Ag2LiAsSe4 (I-4)

This crystal was built from Ag2CuAsSe4 (I-4) by replacing Cu by Li.

Structure relaxed by r2SCAN in our DFT code. Relaxed separately: the hybrid HSE06 (our DFT code), PBEsol (our DFT code) and the machine-learned potential SevenNet-0.

Computing times, on virtual CPUs of a shared AMD EPYC server
Method | k-points | One run
r2SCAN (our DFT code) | 9×9×9 | 4.6 min on 1 CPU
PBEsol (our DFT code) | 9×9×9 | 3.6 min on 1 CPU
TASK (VASP) | 9×9×9 | not given
r2SCAN+D3(BJ) (our DFT code) | 9×9×9 | 1.9 min on 1 CPU
HSE06 (our DFT code) | 9×9×9 | 93 s on 16 CPUs
HSEsol (our DFT code) | 9×9×9 | 1.8 min on 16 CPUs
SevenNet-0 | n/a | under 1 s on 1 CPU
One run is the wall time to compute the 8-atom cell from scratch, at fixed geometry with those k-points, plus any analysis of its bands, orbitals and charges, which differs between methods.

Property | Method and value
Band gap (eV) | r2SCAN gives 0.72, HSE06 gives 1.43, PBEsol gives 0.24
Formation energy (eV/atom) | r2SCAN gives −0.351, HSE06 gives −0.378, PBEsol gives −0.240, SevenNet-0 gives −0.307
Volume per atom (Å³) | r2SCAN gives 25.17, HSE06 gives 25.43, PBEsol gives 24.40, SevenNet-0 gives 26.09
Harmonic-mean electron mass (m_e) | r2SCAN gives 0.158, HSE06 gives 0.193
Harmonic-mean hole mass (m_e) | r2SCAN gives 0.40, HSE06 gives 0.48
Highest TO phonon at Γ (cm⁻¹) | r2SCAN gives 348, PBEsol gives 353, SevenNet-0 gives 262

In r2SCAN the gap is direct; the valence edge is mainly Se p and Ag d.

At 0 K, r2SCAN finds no imaginary vibration at the zone centre, though PBEsol finds a vibration that is very soft or unstable.

{"space_group": "I-4 (No. 82)", "abc_angstrom": [5.965, 5.965, 11.32], "angles": [90, 90, 90], "sites": [["Li", "2b", 0, 0, 0.5], ["As", "2c", 0, 0.5, 0.25], ["Se", "8g", 0.2195, 0.2666, 0.3717], ["Ag", "2a", 0, 0, 0], ["Ag", "2d", 0.5, 0, 0.25]]}

Li has 4 Se at 2.52 Å; Ag has 4 Se at 2.62 to 2.69 Å; As has 4 Se at 2.36 Å.